Relaxed structures: TaS2

The amount of As in a sheet of TaS2 was varied, by putting it in place of one S atom in cells of 36, 21 and 12 atoms. In each cell the atoms and the in-plane lattice relaxed.

A sheet of TaS2, relaxed in r2SCAN (VASP):
3
Lattice="3.3386 0 0 -1.6693 2.8913 0 0 0 16.1375" pbc="T T F"
S 1.669 0.964 6.519
Ta 0 1.928 8.069
S 1.669 0.964 9.619

As substituting for S in a sheet of TaS2, 4.17% As, relaxed in r2SCAN (VASP):
36
Lattice="10.0391 5.7961 0 -10.0391 5.7961 0 0 0 16.1375" pbc="T T F"
S -1.676 0.979 6.528
S 1.673 0.966 6.485
S -3.33 3.854 6.535
S -0.012 3.86 6.528
S 3.359 3.86 6.528
S 6.676 3.854 6.535
S -5.017 6.775 6.528
S -1.673 6.762 6.471
S 1.673 6.781 6.535
S 5.02 6.762 6.471
S 0.01 9.652 6.528
S 3.337 9.652 6.528
Ta 0.052 1.902 8.07
Ta 3.295 1.902 8.07
Ta -5.027 4.835 8.061
Ta 1.673 4.821 8.061
Ta 8.374 4.835 8.061
Ta -8.366 4.89 8.07
Ta -1.675 4.894 8.063
Ta 5.022 4.894 8.063
Ta -3.29 7.698 8.063
Ta -0.055 7.694 8.063
Ta 3.401 7.694 8.063
Ta 6.636 7.698 8.063
S -1.683 0.974 9.592
S -3.332 3.856 9.593
S -0.012 3.869 9.592
S 3.358 3.869 9.592
S 6.679 3.856 9.593
S -5.01 6.77 9.592
S 1.673 6.778 9.593
S 0.002 9.647 9.592
S 3.344 9.648 9.592
S -1.673 6.762 9.653
S 5.02 6.762 9.653
As 1.673 0.966 9.873

As substituting for S in a sheet of TaS2, 4.17% As, relaxed in PBEsol (VASP):
36
Lattice="9.8763 5.7021 0 -9.8763 5.7021 0 0 0 16.1375" pbc="T T F"
S 1.646 0.95 6.429
S -1.658 0.973 6.486
S -3.319 3.817 6.524
S -0.026 3.8 6.486
S 3.318 3.8 6.486
S 6.611 3.817 6.524
S 1.646 6.622 6.524
S -4.926 6.675 6.486
S -1.646 6.652 6.541
S 4.938 6.652 6.541
S 0.014 9.482 6.486
S 3.278 9.482 6.486
Ta 0.048 1.873 8.017
Ta 3.244 1.873 8.017
Ta -8.23 4.808 8.017
Ta -3.272 1.917 8.078
Ta -1.65 4.726 8.078
Ta 1.646 4.67 8.061
Ta 4.942 4.726 8.078
Ta -5.009 4.792 8.061
Ta 8.301 4.792 8.061
Ta -3.313 7.619 8.078
Ta 0.024 7.612 8.078
Ta 3.268 7.612 8.078
S -1.631 0.963 9.623
S -3.329 3.823 9.627
S -0.003 3.782 9.623
S 3.296 3.782 9.623
S 6.621 3.823 9.627
S 1.646 6.609 9.627
S -4.953 6.665 9.623
S -1.646 6.652 9.616
S 4.938 6.652 9.616
S 0.019 9.51 9.623
S 3.274 9.51 9.623
As 1.646 0.95 9.925

As substituting for S in a sheet of TaS2, 7.14% As, relaxed in r2SCAN (VASP):
21
Lattice="-1.6722 8.6888 0 -6.6886 -5.7925 0 0 0 16.1375" pbc="T T F"
S -6.708 -1.948 6.506
S -3.286 -1.922 6.526
S -5.038 0.91 6.526
S -1.709 1.012 6.526
S -6.689 3.862 6.467
S -3.35 3.887 6.506
S -1.647 6.75 6.506
Ta -1.672 4.827 8.04
Ta -6.625 -3.904 8.063
Ta -5.002 -1.066 8.061
Ta -1.592 -0.903 8.061
Ta -6.684 2.007 8.063
Ta -3.439 1.969 8.061
Ta -5.085 4.793 8.063
S -6.715 -1.935 9.603
S -3.283 -1.911 9.593
S -5.03 0.903 9.593
S -1.72 1.008 9.593
S -3.334 3.887 9.603
S -1.655 6.737 9.603
As -6.689 3.862 9.877

As substituting for S in a sheet of TaS2, 7.14% As, relaxed in PBEsol (VASP):
21
Lattice="-1.6467 8.5566 0 -6.5869 -5.7044 0 0 0 16.1375" pbc="T T F"
S -6.602 -1.909 6.494
S -3.257 -1.898 6.508
S -4.956 0.917 6.508
S -1.668 0.981 6.508
S -6.587 3.803 6.464
S -3.292 3.82 6.494
S -1.633 6.646 6.494
Ta -6.545 -3.824 8.044
Ta -6.589 1.948 8.044
Ta -4.98 4.728 8.044
Ta -4.923 -1.026 8.066
Ta -1.59 -0.898 8.066
Ta -3.367 1.925 8.066
Ta -1.647 4.754 8.057
S -6.596 -1.909 9.62
S -3.259 -1.897 9.608
S -4.954 0.919 9.608
S -1.668 0.979 9.608
S -3.296 3.815 9.62
S -1.636 6.651 9.62
As -6.587 3.803 9.902

As substituting for S in a sheet of TaS2, 12.5% As, relaxed in r2SCAN (VASP):
12
Lattice="6.7089 0 0 -3.3545 5.8101 0 0 0 16.1375" pbc="T T F"
S 1.677 0.968 6.48
S 5.032 0.979 6.513
S -0.009 3.868 6.513
S 3.364 3.868 6.513
Ta 1.677 4.842 8.045
Ta 0.049 1.909 8.06
Ta 3.306 1.909 8.06
Ta -1.677 4.898 8.06
S 5.032 0.97 9.58
S -0.002 3.872 9.58
S 3.356 3.872 9.58
As 1.677 0.968 9.843

As substituting for S in a sheet of TaS2, 12.5% As, relaxed in PBEsol (VASP):
12
Lattice="6.5995 0 0 -3.2998 5.7154 0 0 0 16.1375" pbc="T T F"
S 1.65 0.953 6.472
S 4.95 0.965 6.496
S -0.01 3.804 6.496
S 3.31 3.804 6.496
Ta 0.032 1.886 8.046
Ta 3.267 1.886 8.046
Ta -1.65 4.8 8.046
Ta 1.65 4.763 8.056
S 4.95 0.952 9.597
S 0 3.81 9.597
S 3.3 3.81 9.597
As 1.65 0.953 9.878
